Relaxed structures: Y2CuInC

Superlattices of Y2CuInC and Tb2CuInC were built with (100) interfaces. Each has n planes of Y and then n of Tb, and n was varied. Indices refer to the conventional cell of the ordered crystal (P4/mmm). Each stands free: its atoms and lattice relaxed, so the two kinds of layer share one in-plane lattice. The two pure crystals are given unstrained, in the same structure.

Y2CuInC (P4/mmm), relaxed in PBEsol:
{"group": "P4/mmm", "cell": {"a": 4.988, "c": 3.853}, "sites": [["C", "1b", 0, 0, 0.5], ["Cu", "1a", 0, 0, 0], ["In", "1c", 0.5, 0.5, 0], ["Y", "2e", 0, 0.5, 0.5]]}

TbYCuInC (Pmmm), 3 + 3 superlattice, spin-polarized, relaxed in PBEsol:
{"group": "Pmmm", "cell": {"a": 3.87, "b": 4.951, "c": 14.885}, "sites": [["C", "1b", 0.5, 0, 0], ["C", "2s", 0.5, 0, 0.3376], ["Cu", "1a", 0, 0, 0], ["Cu", "2q", 0, 0, 0.3316], ["In", "1g", 0, 0.5, 0.5], ["In", "2r", 0, 0.5, 0.1693], ["Tb", "1d", 0.5, 0, 0.5], ["Tb", "2t", 0.5, 0.5, 0.3343], ["Y", "1f", 0.5, 0.5, 0], ["Y", "2s", 0.5, 0, 0.1664]]}
